Relaxed structures: Pb6S5Te

In Pb6S5Te, one S atom in 15 (site 2 of 3) was replaced by Cl, Sb or Bi. All runs used one cell of 36 atoms, in which the atoms and the lattice relaxed.

Pb6S5Te (P-3m1), relaxed in r2SCAN (VASP):
{"group": "P-3m1", "cell": {"a": 4.293, "c": 20.997}, "sites": [["Pb", "2c", 0, 0, 0.242], ["Pb", "2d", "1/3", "2/3", 0.4026], ["Pb", "2d", "1/3", "2/3", 0.9193], ["S", "1a", 0, 0, 0], ["S", "2d", "1/3", "2/3", 0.1616], ["S", "2d", "1/3", "2/3", 0.6771], ["Te", "1b", 0, 0, 0.5]]}

Pb6S5Te (P-3m1), relaxed in PBEsol (VASP):
{"group": "P-3m1", "cell": {"a": 4.24, "c": 20.742}, "sites": [["Pb", "2c", 0, 0, 0.2418], ["Pb", "2d", "1/3", "2/3", 0.4022], ["Pb", "2d", "1/3", "2/3", 0.9193], ["S", "1a", 0, 0, 0], ["S", "2d", "1/3", "2/3", 0.1616], ["S", "2d", "1/3", "2/3", 0.6772], ["Te", "1b", 0, 0, 0.5]]}

Cl substituting for S (site 2 of 3) in Pb6S5Te (P-3m1), 1 in 15, relaxed in r2SCAN (VASP):
{"group": "P31m", "cell": {"a": 7.436, "c": 21.201}, "sites": [["Cl", "1a", 0, 0, 0.839], ["Pb", "1a", 0, 0, 0.0832], ["Pb", "1a", 0, 0, 0.5945], ["Pb", "2b", "1/3", "2/3", 0.0829], ["Pb", "2b", "1/3", "2/3", 0.5944], ["Pb", "3c", 0, 0.3328, 0.2423], ["Pb", "3c", 0, 0.3513, 0.7543], ["Pb", "3c", 0, 0.6482, 0.9229], ["Pb", "3c", 0, 0.666, 0.4012], ["S", "1a", 0, 0, 0.3223], ["S", "2b", "1/3", "2/3", 0.3229], ["S", "2b", "1/3", "2/3", 0.8394], ["S", "3c", 0, 0.338, 0.0002], ["S", "3c", 0, 0.6639, 0.6784], ["S", "3c", 0, 0.6706, 0.1615], ["Te", "3c", 0, 0.3321, 0.5]]}

Cl substituting for S (site 2 of 3) in Pb6S5Te (P-3m1), 1 in 15, relaxed in PBEsol (VASP):
{"group": "P31m", "cell": {"a": 7.338, "c": 20.944}, "sites": [["Cl", "1a", 0, 0, 0.839], ["Pb", "1a", 0, 0, 0.0828], ["Pb", "1a", 0, 0, 0.5953], ["Pb", "2b", "1/3", "2/3", 0.0832], ["Pb", "2b", "1/3", "2/3", 0.5949], ["Pb", "3c", 0, 0.3334, 0.2424], ["Pb", "3c", 0, 0.3504, 0.7545], ["Pb", "3c", 0, 0.6496, 0.923], ["Pb", "3c", 0, 0.6663, 0.4011], ["S", "1a", 0, 0, 0.3224], ["S", "2b", "1/3", "2/3", 0.3226], ["S", "2b", "1/3", "2/3", 0.839], ["S", "3c", 0, 0.335, 0.0003], ["S", "3c", 0, 0.6656, 0.6778], ["S", "3c", 0, 0.6688, 0.1616], ["Te", "3c", 0, 0.3323, 0.4997]]}

Sb substituting for S (site 2 of 3) in Pb6S5Te (P-3m1), 1 in 15, spin-polarized, relaxed in r2SCAN (VASP):
{"group": "P31m", "cell": {"a": 7.455, "c": 21.095}, "sites": [["Pb", "1a", 0, 0, 0.0814], ["Pb", "1a", 0, 0, 0.599], ["Pb", "2b", "1/3", "2/3", 0.0834], ["Pb", "2b", "1/3", "2/3", 0.5949], ["Pb", "3c", 0, 0.3335, 0.2429], ["Pb", "3c", 0, 0.347, 0.7564], ["Pb", "3c", 0, 0.6613, 0.9227], ["Pb", "3c", 0, 0.6662, 0.4025], ["S", "1a", 0, 0, 0.3232], ["S", "2b", "1/3", "2/3", 0.3221], ["S", "2b", "1/3", "2/3", 0.838], ["S", "3c", 0, 0.325, 0.0034], ["S", "3c", 0, 0.6611, 0.1631], ["S", "3c", 0, 0.6753, 0.672], ["Sb", "1a", 0, 0, 0.8364], ["Te", "3c", 0, 0.333, 0.4981]]}

Sb substituting for S (site 2 of 3) in Pb6S5Te (P-3m1), 1 in 15, spin-polarized, relaxed in PBEsol (VASP):
{"group": "P31m", "cell": {"a": 7.357, "c": 20.842}, "sites": [["Pb", "1a", 0, 0, 0.0812], ["Pb", "1a", 0, 0, 0.5973], ["Pb", "2b", "1/3", "2/3", 0.0824], ["Pb", "2b", "1/3", "2/3", 0.5955], ["Pb", "3c", 0, 0.3337, 0.2422], ["Pb", "3c", 0, 0.3447, 0.7557], ["Pb", "3c", 0, 0.6568, 0.9219], ["Pb", "3c", 0, 0.6662, 0.4018], ["S", "1a", 0, 0, 0.3231], ["S", "2b", "1/3", "2/3", 0.3227], ["S", "2b", "1/3", "2/3", 0.8387], ["S", "3c", 0, 0.3258, 0.0043], ["S", "3c", 0, 0.6639, 0.1636], ["S", "3c", 0, 0.6746, 0.6729], ["Sb", "1a", 0, 0, 0.8381], ["Te", "3c", 0, 0.3335, 0.4982]]}

Bi substituting for S (site 2 of 3) in Pb6S5Te (P-3m1), 1 in 15, spin-polarized, relaxed in r2SCAN (VASP):
{"group": "P31m", "cell": {"a": 7.462, "c": 21.209}, "sites": [["Bi", "1a", 0, 0, 0.8431], ["Pb", "1a", 0, 0, 0.0775], ["Pb", "1a", 0, 0, 0.594], ["Pb", "2b", "1/3", "2/3", 0.0824], ["Pb", "2b", "1/3", "2/3", 0.5915], ["Pb", "3c", 0, 0.3336, 0.2407], ["Pb", "3c", 0, 0.3366, 0.7508], ["Pb", "3c", 0, 0.6403, 0.9198], ["Pb", "3c", 0, 0.6669, 0.3997], ["S", "1a", 0, 0, 0.3261], ["S", "2b", "1/3", "2/3", 0.3254], ["S", "2b", "1/3", "2/3", 0.8409], ["S", "3c", 0, 0.3277, 0.0076], ["S", "3c", 0, 0.6642, 0.1666], ["S", "3c", 0, 0.6735, 0.6749], ["Te", "3c", 0, 0.3337, 0.4995]]}

Bi substituting for S (site 2 of 3) in Pb6S5Te (P-3m1), 1 in 15, spin-polarized, relaxed in PBEsol (VASP):
{"group": "P31m", "cell": {"a": 7.373, "c": 20.866}, "sites": [["Bi", "1a", 0, 0, 0.8387], ["Pb", "1a", 0, 0, 0.0816], ["Pb", "1a", 0, 0, 0.5965], ["Pb", "2b", "1/3", "2/3", 0.0834], ["Pb", "2b", "1/3", "2/3", 0.5942], ["Pb", "3c", 0, 0.3333, 0.2424], ["Pb", "3c", 0, 0.3488, 0.754], ["Pb", "3c", 0, 0.6505, 0.923], ["Pb", "3c", 0, 0.6662, 0.4012], ["S", "1a", 0, 0, 0.3233], ["S", "2b", "1/3", "2/3", 0.3229], ["S", "2b", "1/3", "2/3", 0.8388], ["S", "3c", 0, 0.3267, 0.0051], ["S", "3c", 0, 0.6642, 0.1641], ["S", "3c", 0, 0.6732, 0.6727], ["Te", "3c", 0, 0.3332, 0.498]]}
